Relaxed structures: Ti2NiAl

One point defect at a time was put into Ti2NiAl: Al vacancy; Ni vacancy; Al-on-Ni antisite. The perfect cell has 32 atoms. Its lattice was held, and the atoms relaxed.

A neutral Al vacancy in Ti2NiAl (I4/mmm), 32-atom cell, relaxed in r2SCAN:
31
Lattice="-2.0703 -2.0703 6.7702 8.2813 0 0 0 8.2813 0" pbc="T T T"
Ti 6.192 0.057 0.012
Ti 8.243 2.085 0.011
Ti 0.057 6.192 0.012
Ti 2.085 8.243 0.011
Ti -0.009 -0.009 1.884
Ti 4.147 -0.005 1.939
Al 2.081 2.081 1.94
Ti -0.005 4.147 1.939
Ti 4.15 4.15 1.935
Al 6.2 6.2 1.914
Al 6.203 2.077 1.957
Al 2.077 6.203 1.957
Ni 2.054 0.007 3.366
Ni 6.223 -0.021 3.379
Ni 0.007 2.054 3.366
Ni 4.141 2.13 3.418
Ni 2.13 4.141 3.418
Ni 6.162 4.148 3.424
Ni -0.021 6.223 3.379
Ni 4.148 6.162 3.424
Al 0 0 4.829
Al 4.138 0.003 4.808
Ti 2.057 2.057 4.827
Ti 6.23 2.053 4.822
Al 0.003 4.138 4.808
Ti 2.053 6.23 4.822
Ti 6.219 6.219 4.839
Ti 2.107 0.003 6.768
Ti 4.141 2.02 6.766
Ti 0.003 2.107 6.768
Ti 2.02 4.141 6.766

A neutral Al vacancy in Ti2NiAl (I4/mmm), 32-atom cell, relaxed in PBEsol (doubtful: it relaxed to a cell whose proportions differ from the given one's by over 8%):
31
Lattice="-2.0585 -2.0585 6.7082 8.234 0 0 0 8.234 0" pbc="T T T"
Ti 6.158 0.069 0.004
Ti 8.171 2.074 0.013
Ti 0.069 6.158 0.004
Ti 2.074 8.171 0.013
Ti -0.011 -0.011 1.844
Ti 4.126 -0.009 1.897
Al 2.071 2.071 1.915
Ti -0.009 4.126 1.897
Ti 4.127 4.127 1.888
Al 6.163 6.163 1.898
Al 6.166 2.067 1.95
Al 2.067 6.166 1.95
Ni 2.036 0.009 3.332
Ni 0.009 2.036 3.332
Ni 6.195 -0.021 3.351
Ni 4.117 2.13 3.391
Ni 2.13 4.117 3.391
Ni 6.108 4.126 3.406
Ni 4.126 6.108 3.406
Ni -0.021 6.195 3.351
Al 4.115 0.002 4.747
Al 0.002 4.115 4.747
Al 0.001 0.001 4.797
Ti 2.048 2.048 4.804
Ti 6.192 2.044 4.807
Ti 2.044 6.192 4.807
Ti 6.182 6.182 4.822
Ti 2.117 0.005 6.705
Ti 4.115 1.999 6.693
Ti 0.005 2.117 6.705
Ti 1.999 4.115 6.693

A neutral Ni vacancy in Ti2NiAl (I4/mmm), 32-atom cell, relaxed in r2SCAN:
{"group": "C2", "cell": {"a": 11.712, "b": 11.712, "c": 7.376, "beta": 113.39}, "sites": [["Al", "4c", 0.0718, 0.7496, 0.2872], ["Al", "4c", 0.0726, 0.249, 0.2902], ["Al", "4c", 0.1776, 0.0005, 0.7108], ["Al", "4c", 0.1807, 0.5014, 0.7177], ["Ni", "2b", 0, 0.123, 0.5], ["Ni", "2b", 0, 0.6292, 0.5], ["Ni", "2b", 0, 0.8736, 0.5], ["Ni", "4c", 0.2471, 0.8737, 0.5004], ["Ni", "4c", 0.248, 0.626, 0.4945], ["Ti", "4c", 0.0672, 0.4916, 0.3054], ["Ti", "4c", 0.0737, 0.0009, 0.2856], ["Ti", "4c", 0.1229, 0.3786, 0.008], ["Ti", "4c", 0.1232, 0.6216, 0.0051], ["Ti", "4c", 0.1233, 0.1248, 0.9949], ["Ti", "4c", 0.1234, 0.8754, 0.998], ["Ti", "4c", 0.1718, 0.2582, 0.7128], ["Ti", "4c", 0.1818, 0.7482, 0.7219]]}

A neutral Ni vacancy in Ti2NiAl (I4/mmm), 32-atom cell, relaxed in PBEsol (doubtful: it relaxed to a cell whose proportions differ from the given one's by over 8%):
{"group": "C2", "cell": {"a": 11.645, "b": 11.645, "c": 7.313, "beta": 113.46}, "sites": [["Al", "4c", 0.0716, 0.7496, 0.2866], ["Al", "4c", 0.0723, 0.2498, 0.2915], ["Al", "4c", 0.1777, 0.0003, 0.7112], ["Al", "4c", 0.1798, 0.5008, 0.7166], ["Ni", "2b", 0, 0.1221, 0.5], ["Ni", "2b", 0, 0.6293, 0.5], ["Ni", "2b", 0, 0.8739, 0.5], ["Ni", "4c", 0.2463, 0.8743, 0.4995], ["Ni", "4c", 0.2485, 0.6256, 0.4952], ["Ti", "4c", 0.0663, 0.4919, 0.3009], ["Ti", "4c", 0.0722, 0.0012, 0.2802], ["Ti", "4c", 0.1229, 0.3776, 0.0078], ["Ti", "4c", 0.1234, 0.6221, 0.005], ["Ti", "4c", 0.1236, 0.1261, 0.995], ["Ti", "4c", 0.1243, 0.8743, 0.9984], ["Ti", "4c", 0.172, 0.2582, 0.7142], ["Ti", "4c", 0.1824, 0.7482, 0.7231]]}

A neutral Al-on-Ni antisite in Ti2NiAl (I4/mmm), 32-atom cell, relaxed in r2SCAN:
32
Lattice="-2.0703 -2.0703 6.7702 8.2813 0 0 0 8.2813 0" pbc="T T T"
Ti 6.237 -0.004 0.015
Ti 2.059 4.142 0.001
Ti 6.221 4.141 0.014
Ti 0.002 6.238 0.033
Ti 4.128 -0.053 1.837
Ti 4.131 4.19 1.829
Al 2.004 2.064 1.913
Al 6.283 2.068 1.906
Ti 0.006 4.145 1.906
Ti 0.009 -0.005 1.95
Al 2.064 6.217 1.969
Al 6.216 6.211 1.957
Ni 2.126 0.056 3.412
Ni 6.153 0.058 3.385
Ni 0.002 2.074 3.405
Al 4.143 2.068 3.385
Ni 2.12 4.091 3.385
Ni 6.155 4.085 3.358
Ni 0.004 6.207 3.385
Ni 4.137 6.209 3.365
Al 0 -0.005 4.813
Al -0.006 4.147 4.801
Ti 6.216 6.202 4.82
Al 4.143 -0.072 4.865
Ti 2.021 2.08 4.941
Ti 6.264 2.083 4.933
Al 4.147 4.207 4.857
Ti 2.066 6.205 4.864
Ti -0.027 6.209 6.738
Ti -2.067 -0.026 6.755
Ti 2.07 -0.01 6.756
Ti 2.069 4.152 6.769

A neutral Al-on-Ni antisite in Ti2NiAl (I4/mmm), 32-atom cell, relaxed in PBEsol (doubtful: it relaxed to a cell whose proportions differ from the given one's by over 8%):
32
Lattice="-2.0585 -2.0585 6.7082 8.234 0 0 0 8.234 0" pbc="T T T"
Ti 6.197 0.016 0.018
Ti 6.19 4.093 0.017
Ti 0.021 6.2 0.037
Ti 4.094 6.191 0.005
Ti 4.102 -0.048 1.807
Ti 4.106 4.161 1.788
Ti 0.012 -0.003 1.908
Al 1.989 2.053 1.879
Al 6.252 2.056 1.895
Ti 0.007 4.122 1.873
Al 6.178 6.175 1.932
Al 2.053 6.181 1.958
Ni 6.119 4.07 3.328
Ni 4.116 6.167 3.332
Ni 6.128 0.048 3.354
Ni 2.106 0.057 3.381
Ni 0.009 2.06 3.376
Al 4.113 2.062 3.354
Ni 2.112 4.064 3.354
Ni -0.003 6.179 3.354
Al 4.119 -0.077 4.814
Al 0 -0.002 4.776
Al -0.005 4.123 4.75
Al 4.123 4.187 4.829
Ti 2.054 6.168 4.835
Ti 6.179 6.164 4.8
Ti 2.015 2.069 4.92
Ti 6.224 2.073 4.902
Ti 2.083 -0.014 6.691
Ti 6.159 -0.022 6.69
Ti -0.016 2.081 6.703
Ti -0.025 6.154 6.671
